Relaxed structures: ScCrO4

In ScCrO4, the spins of the Cr atoms were started parallel, alternating in sign from one plane of Cr to the next, or absent. Indices refer to the conventional cell of the ordered crystal (I41/amd). The atoms, the lattice and the sizes of the moments relaxed in each state.

ScCrO4 (I41/amd), spins ferromagnetic, relaxed in r2SCAN (VASP):
{"group": "I4_1/amd", "origin": 2, "cell": {"a": 6.797, "c": 6.093}, "sites": [["Cr", "4a", 0, 0.25, 0.875], ["O", "16h", 0, 0.0587, 0.6948], ["Sc", "4b", 0, 0.25, 0.375]]}

ScCrO4 (I41/amd), spins ferromagnetic, relaxed in PBEsol (GPAW):
{"group": "I4_1/amd", "origin": 2, "cell": {"a": 6.757, "c": 6.028}, "sites": [["Cr", "4a", 0, 0.25, 0.875], ["O", "16h", 0, 0.0589, 0.6945], ["Sc", "4b", 0, 0.25, 0.375]]}

ScCrO4 (I41/amd), spins alternating (001) planes, relaxed in r2SCAN (VASP):
{"group": "I4_1/amd", "origin": 2, "cell": {"a": 6.804, "c": 6.089}, "sites": [["Cr", "4a", 0, 0.25, 0.875], ["O", "16h", 0, 0.0591, 0.6944], ["Sc", "4b", 0, 0.25, 0.375]]}

ScCrO4 (I41/amd), spins alternating (001) planes, relaxed in PBEsol (GPAW):
{"group": "I4_1/amd", "origin": 2, "cell": {"a": 6.757, "c": 6.027}, "sites": [["Cr", "4a", 0, 0.25, 0.875], ["O", "16h", 0, 0.0593, 0.694], ["Sc", "4b", 0, 0.25, 0.375]]}

ScCrO4 (I41/amd), no spin, relaxed in r2SCAN (VASP):
{"group": "I4_1/amd", "origin": 2, "cell": {"a": 6.789, "c": 6.089}, "sites": [["Cr", "4a", 0, 0.25, 0.875], ["O", "16h", 0, 0.059, 0.6952], ["Sc", "4b", 0, 0.25, 0.375]]}

ScCrO4 (I41/amd), no spin, relaxed in PBEsol (GPAW):
{"group": "I4_1/amd", "origin": 2, "cell": {"a": 6.756, "c": 6.019}, "sites": [["Cr", "4a", 0, 0.25, 0.875], ["O", "16h", 0, 0.0592, 0.6947], ["Sc", "4b", 0, 0.25, 0.375]]}
